Relaxed structures: InSb

Biaxial strain was applied to InSb in the (11-20) plane. Positive strain is tensile. The atoms and the rest of the lattice relaxed, so that the only stress is the imposed one.

InSb (P63mc), -1% biaxial strain in the (11-20) plane, relaxed in PBE:
{"group": "Cmc2_1", "cell": {"a": 4.716, "b": 8.027, "c": 7.623}, "sites": [["In", "4a", 0, 0.3337, 0.0002], ["Sb", "4a", 0, 0.3307, 0.6247]]}

InSb (P63mc), -0.5% biaxial strain in the (11-20) plane, relaxed in PBE:
{"group": "Cmc2_1", "cell": {"a": 4.699, "b": 8.067, "c": 7.661}, "sites": [["In", "4a", 0, 0.3333, 0.9998], ["Sb", "4a", 0, 0.3322, 0.6251]]}

InSb (P63mc), +0.5% biaxial strain in the (11-20) plane, relaxed in PBE:
{"group": "Cmc2_1", "cell": {"a": 4.664, "b": 8.148, "c": 7.738}, "sites": [["In", "4a", 0, 0.3335, 0.4992], ["Sb", "4a", 0, 0.3343, 0.1257]]}

InSb (P63mc), +1% biaxial strain in the (11-20) plane, other dimensions held, relaxed in PBE:
{"group": "Cmc2_1", "cell": {"a": 4.681, "b": 8.189, "c": 7.777}, "sites": [["In", "4a", 0, 0.3334, 0.4992], ["Sb", "4a", 0, 0.3345, 0.1257]]}
